Relaxed structures: SrTe

Biaxial strain was applied to SrTe in the (001) plane. Positive strain is tensile. The atoms and the rest of the lattice relaxed, so that the only stress is the imposed one.

SrTe (Fm-3m), -1.6% biaxial strain in the (001) plane, relaxed in PBEsol (ABINIT):
{"group": "I4/mmm", "cell": {"a": 4.597, "c": 6.634}, "sites": [["Sr", "2a", 0, 0, 0], ["Te", "2b", 0, 0, 0.5]]}

SrTe (Fm-3m), -1.6% biaxial strain in the (001) plane, relaxed in LDA (VASP):
{"group": "I4/mmm", "cell": {"a": 4.55, "c": 6.563}, "sites": [["Sr", "2a", 0, 0, 0], ["Te", "2b", 0, 0, 0.5]]}

SrTe (Fm-3m), -1.6% biaxial strain in the (001) plane, relaxed in r2SCAN (VASP):
{"group": "I4/mmm", "cell": {"a": 4.669, "c": 6.74}, "sites": [["Sr", "2a", 0, 0, 0], ["Te", "2b", 0, 0, 0.5]]}

SrTe (Fm-3m), -1.6% biaxial strain in the (001) plane, relaxed in PBE (SIESTA):
{"group": "I4/mmm", "cell": {"a": 4.665, "c": 6.736}, "sites": [["Sr", "2a", 0, 0, 0], ["Te", "2b", 0, 0, 0.5]]}

SrTe (Fm-3m), -0.8% biaxial strain in the (001) plane, relaxed in LDA (VASP):
{"group": "I4/mmm", "cell": {"a": 4.587, "c": 6.551}, "sites": [["Sr", "2a", 0, 0, 0], ["Te", "2b", 0, 0, 0.5]]}

SrTe (Fm-3m), -0.8% biaxial strain in the (001) plane, relaxed in r2SCAN (VASP):
{"group": "I4/mmm", "cell": {"a": 4.707, "c": 6.725}, "sites": [["Sr", "2a", 0, 0, 0], ["Te", "2b", 0, 0, 0.5]]}

SrTe (Fm-3m), -0.8% biaxial strain in the (001) plane, relaxed in PBE (SIESTA):
{"group": "I4/mmm", "cell": {"a": 4.703, "c": 6.721}, "sites": [["Sr", "2a", 0, 0, 0], ["Te", "2b", 0, 0, 0.5]]}

SrTe (Fm-3m), +0.8% biaxial strain in the (001) plane, relaxed in LDA (VASP):
{"group": "I4/mmm", "cell": {"a": 4.661, "c": 6.528}, "sites": [["Sr", "2a", 0, 0, 0], ["Te", "2b", 0, 0, 0.5]]}

SrTe (Fm-3m), +0.8% biaxial strain in the (001) plane, relaxed in r2SCAN (VASP):
{"group": "I4/mmm", "cell": {"a": 4.783, "c": 6.696}, "sites": [["Sr", "2a", 0, 0, 0], ["Te", "2b", 0, 0, 0.5]]}

SrTe (Fm-3m), +0.8% biaxial strain in the (001) plane, relaxed in PBE (SIESTA):
{"group": "I4/mmm", "cell": {"a": 4.778, "c": 6.688}, "sites": [["Sr", "2a", 0, 0, 0], ["Te", "2b", 0, 0, 0.5]]}

SrTe (Fm-3m), +1.6% biaxial strain in the (001) plane, relaxed in LDA (VASP):
{"group": "I4/mmm", "cell": {"a": 4.698, "c": 6.517}, "sites": [["Sr", "2a", 0, 0, 0], ["Te", "2b", 0, 0, 0.5]]}

SrTe (Fm-3m), +1.6% biaxial strain in the (001) plane, relaxed in r2SCAN (VASP):
{"group": "I4/mmm", "cell": {"a": 4.821, "c": 6.682}, "sites": [["Sr", "2a", 0, 0, 0], ["Te", "2b", 0, 0, 0.5]]}

SrTe (Fm-3m), +1.6% biaxial strain in the (001) plane, relaxed in PBE (SIESTA):
{"group": "I4/mmm", "cell": {"a": 4.816, "c": 6.678}, "sites": [["Sr", "2a", 0, 0, 0], ["Te", "2b", 0, 0, 0.5]]}

SrTe (Fm-3m), +1.6% biaxial strain in the (001) plane, other dimensions held, relaxed in LDA (VASP):
{"group": "I4/mmm", "cell": {"a": 4.698, "c": 6.54}, "sites": [["Sr", "2a", 0, 0, 0], ["Te", "2b", 0, 0, 0.5]]}

SrTe (Fm-3m), +1.6% biaxial strain in the (001) plane, other dimensions held, relaxed in r2SCAN (VASP):
{"group": "I4/mmm", "cell": {"a": 4.821, "c": 6.711}, "sites": [["Sr", "2a", 0, 0, 0], ["Te", "2b", 0, 0, 0.5]]}

SrTe (Fm-3m), +1.6% biaxial strain in the (001) plane, other dimensions held, relaxed in PBE (SIESTA):
{"group": "I4/mmm", "cell": {"a": 4.816, "c": 6.704}, "sites": [["Sr", "2a", 0, 0, 0], ["Te", "2b", 0, 0, 0.5]]}
